Relaxed structures: ZrGeO4

Biaxial strain was applied to ZrGeO4 in the (110) plane. Positive strain is tensile. Indices refer to the conventional cell of the ordered crystal (I-4m2). The atoms and the rest of the lattice relaxed, so that the only stress is the imposed one.

ZrGeO4 (I-4m2), -1.5% biaxial strain in the (110) plane, relaxed in r2SCAN (VASP):
{"group": "F222", "cell": {"a": 5.327, "b": 5.505, "c": 10.049}, "sites": [["Ge", "4a", 0, 0, 0], ["O", "8g", 0, 0, 0.1854], ["O", "8h", 0.25, 0.25, 0.5341], ["Zr", "4d", 0.25, 0.25, 0.75]]}

ZrGeO4 (I-4m2), -1.5% biaxial strain in the (110) plane, relaxed in PBEsol (GPAW):
{"group": "F222", "cell": {"a": 5.313, "b": 5.488, "c": 10.084}, "sites": [["Ge", "4a", 0, 0, 0], ["O", "8g", 0, 0, 0.1865], ["O", "8h", 0.25, 0.25, 0.5364], ["Zr", "4d", 0.25, 0.25, 0.75]]}

ZrGeO4 (I-4m2), -1.5% biaxial strain in the (110) plane, relaxed in LDA (Quantum ESPRESSO):
{"group": "F222", "cell": {"a": 5.275, "b": 5.453, "c": 10.026}, "sites": [["Ge", "4a", 0, 0, 0], ["O", "8g", 0, 0, 0.1853], ["O", "8h", 0.25, 0.25, 0.5355], ["Zr", "4d", 0.25, 0.25, 0.75]]}

ZrGeO4 (I-4m2), +1.5% biaxial strain in the (110) plane, relaxed in r2SCAN (VASP):
{"group": "F222", "cell": {"a": 5.319, "b": 5.489, "c": 10.355}, "sites": [["Ge", "4a", 0, 0, 0], ["O", "8g", 0, 0, 0.183], ["O", "8h", 0.25, 0.25, 0.0377], ["Zr", "4c", 0.25, 0.25, 0.25]]}

ZrGeO4 (I-4m2), +1.5% biaxial strain in the (110) plane, relaxed in PBEsol (GPAW):
{"group": "F222", "cell": {"a": 5.3, "b": 5.475, "c": 10.391}, "sites": [["Ge", "4a", 0, 0, 0], ["O", "8g", 0, 0, 0.1841], ["O", "8h", 0.25, 0.25, 0.04], ["Zr", "4c", 0.25, 0.25, 0.25]]}

ZrGeO4 (I-4m2), +3% biaxial strain in the (110) plane, relaxed in r2SCAN (VASP):
{"group": "F222", "cell": {"a": 5.229, "b": 5.57, "c": 10.508}, "sites": [["Ge", "4a", 0, 0, 0], ["O", "8g", 0, 0, 0.1821], ["O", "8h", 0.25, 0.25, 0.0394], ["Zr", "4c", 0.25, 0.25, 0.25]]}

ZrGeO4 (I-4m2), +3% biaxial strain in the (110) plane, relaxed in PBEsol (GPAW):
{"group": "F222", "cell": {"a": 5.207, "b": 5.556, "c": 10.545}, "sites": [["Ge", "4a", 0, 0, 0], ["O", "8g", 0, 0, 0.1831], ["O", "8h", 0.25, 0.25, 0.0418], ["Zr", "4c", 0.25, 0.25, 0.25]]}

ZrGeO4 (I-4m2), +3% biaxial strain in the (110) plane, other dimensions held, relaxed in r2SCAN (VASP):
{"group": "F222", "cell": {"a": 5.408, "b": 5.57, "c": 10.508}, "sites": [["Ge", "4a", 0, 0, 0], ["O", "8g", 0, 0, 0.1827], ["O", "8h", 0.25, 0.25, 0.0398], ["Zr", "4c", 0.25, 0.25, 0.25]]}

ZrGeO4 (I-4m2), +3% biaxial strain in the (110) plane, other dimensions held, relaxed in PBEsol (GPAW):
{"group": "F222", "cell": {"a": 5.394, "b": 5.556, "c": 10.545}, "sites": [["Ge", "4a", 0, 0, 0], ["O", "8g", 0, 0, 0.1837], ["O", "8h", 0.25, 0.25, 0.0421], ["Zr", "4c", 0.25, 0.25, 0.25]]}

ZrGeO4 (I-4m2), +3% biaxial strain in the (110) plane, other dimensions held, relaxed in LDA (Quantum ESPRESSO):
{"group": "F222", "cell": {"a": 5.356, "b": 5.516, "c": 10.484}, "sites": [["Ge", "4a", 0, 0, 0], ["O", "8g", 0, 0, 0.1827], ["O", "8h", 0.25, 0.25, 0.0414], ["Zr", "4c", 0.25, 0.25, 0.25]]}
